Relaxed structures: BaGa2Al4

Films of BaGa2Al4 were cut with (100) or (110) faces. Each has the bulk's composition, and bare surfaces. Indices refer to the conventional cell of the ordered crystal (Cmmm). The in-plane lattice was held at the bulk's, and all atoms relaxed.

BaGa2Al4 (Cmmm), relaxed in r2SCAN (our DFT code):
{"group": "Cmmm", "cell": {"a": 4.489, "b": 14.835, "c": 4.442}, "sites": [["Al", "4i", 0, 0.3044, 0], ["Al", "4j", 0, 0.1921, 0.5], ["Ba", "2a", 0, 0, 0], ["Ga", "4j", 0, 0.4011, 0.5]]}

BaGa2Al4 (Cmmm), relaxed in PBEsol (our DFT code):
{"group": "Cmmm", "cell": {"a": 4.482, "b": 14.551, "c": 4.43}, "sites": [["Al", "4i", 0, 0.3057, 0], ["Al", "4j", 0, 0.19, 0.5], ["Ba", "2a", 0, 0, 0], ["Ga", "4j", 0, 0.4056, 0.5]]}

BaGa2Al4 (Cmmm), relaxed in LDA (GPAW):
{"group": "Cmmm", "cell": {"a": 4.444, "b": 14.51, "c": 4.395}, "sites": [["Al", "4i", 0, 0.3056, 0], ["Al", "4j", 0, 0.1898, 0.5], ["Ba", "2a", 0, 0, 0], ["Ga", "4j", 0, 0.4069, 0.5]]}

The (100) surface of BaGa2Al4 (Cmmm), 9.0 Å film, relaxed in r2SCAN (our DFT code):
28
Lattice="14.8368 0 0 0 4.4414 0 0 0 19.7347" pbc="T T F"
Ga 1.995 2.221 6.347
Ga 12.842 2.221 6.347
Ba 7.418 0 6.641
Al 4.761 2.221 6.739
Al 10.075 2.221 6.739
Al 3.305 0 6.778
Al 11.532 0 6.778
Ba 0 0 8.146
Al 2.913 2.221 8.788
Al 11.924 2.221 8.788
Ga 6.168 2.221 9.008
Ga 8.669 2.221 9.008
Al 4.771 0 9.05
Al 10.065 0 9.05
Al 2.647 0 10.684
Al 12.19 0 10.684
Ga 1.251 2.221 10.727
Ga 13.586 2.221 10.727
Al 4.505 2.221 10.946
Al 10.331 2.221 10.946
Ba 7.418 0 11.589
Al 4.114 0 12.957
Al 10.723 0 12.957
Al 2.657 2.221 12.996
Al 12.18 2.221 12.996
Ba 0 0 13.094
Ga 5.423 2.221 13.388
Ga 9.414 2.221 13.388

The (100) surface of BaGa2Al4 (Cmmm), 9.0 Å film, relaxed in PBEsol (our DFT code):
28
Lattice="14.5477 0 0 0 4.4298 0 0 0 19.7347" pbc="T T F"
Ga 1.521 2.215 6.451
Ga 13.026 2.215 6.451
Ba 7.274 0 6.596
Al 4.504 2.215 6.645
Al 10.043 2.215 6.645
Al 2.983 0 6.701
Al 11.565 0 6.701
Ba 0 0 8.535
Al 2.77 2.215 8.795
Ga 6.003 2.215 8.837
Ga 8.545 2.215 8.837
Al 11.778 2.215 8.795
Al 4.586 0 8.898
Al 9.962 0 8.898
Al 2.688 0 10.837
Al 11.859 0 10.837
Ga 1.271 2.215 10.898
Al 4.504 2.215 10.94
Al 10.043 2.215 10.94
Ga 13.277 2.215 10.898
Ba 7.274 0 11.2
Al 4.291 0 13.033
Al 10.256 0 13.033
Ba 0 0 13.139
Al 2.77 2.215 13.09
Al 11.778 2.215 13.09
Ga 5.752 2.215 13.283
Ga 8.795 2.215 13.283

The (110) surface of BaGa2Al4 (Cmmm), 8.6 Å film, relaxed in r2SCAN (our DFT code):
14
Lattice="4.4414 0 0 0 7.7502 0 0 0 20.7679" pbc="T T F"
Ga 2.221 6.844 6.616
Al 0 5.687 7.36
Al 2.221 4.241 7.567
Ba 0 1.546 7.915
Al 2.221 6.507 9.184
Al 0 4.668 9.852
Ga 2.221 3.247 10.059
Ga 2.221 0.814 10.709
Al 0 7.143 10.916
Al 2.221 5.305 11.584
Ba 0 2.515 12.853
Al 2.221 7.571 13.201
Al 0 6.124 13.408
Ga 2.221 4.967 14.152

The (110) surface of BaGa2Al4 (Cmmm), 8.6 Å film, relaxed in PBEsol (our DFT code):
14
Lattice="4.4298 0 0 0 7.6114 0 0 0 20.7679" pbc="T T F"
Ga 2.215 6.788 6.609
Al 0 5.592 7.354
Al 2.215 4.134 7.528
Ba 0 1.518 7.987
Al 2.215 6.388 9.173
Al 0 4.571 9.853
Ga 2.215 3.187 10.037
Ga 2.215 0.801 10.731
Al 0 7.029 10.915
Al 2.215 5.212 11.595
Ba 0 2.47 12.781
Al 2.215 7.466 13.239
Al 0 6.007 13.414
Ga 2.215 4.812 14.159

The (110) surface of BaGa2Al4 (Cmmm), 8.6 Å film, relaxed in LDA (GPAW):
14
Lattice="4.3919 0 0 0 7.5925 0 0 0 20.7679" pbc="T T F"
Ga 2.196 6.811 6.625
Al 0 5.603 7.375
Al 2.196 4.146 7.548
Ba 0 1.52 8.01
Al 2.196 6.382 9.182
Al 0 4.567 9.849
Ga 2.196 3.171 10.033
Ga 2.196 0.808 10.735
Al 0 7.004 10.919
Al 2.196 5.189 11.586
Ba 0 2.459 12.758
Al 2.196 7.425 13.219
Al 0 5.968 13.393
Ga 2.196 4.76 14.143
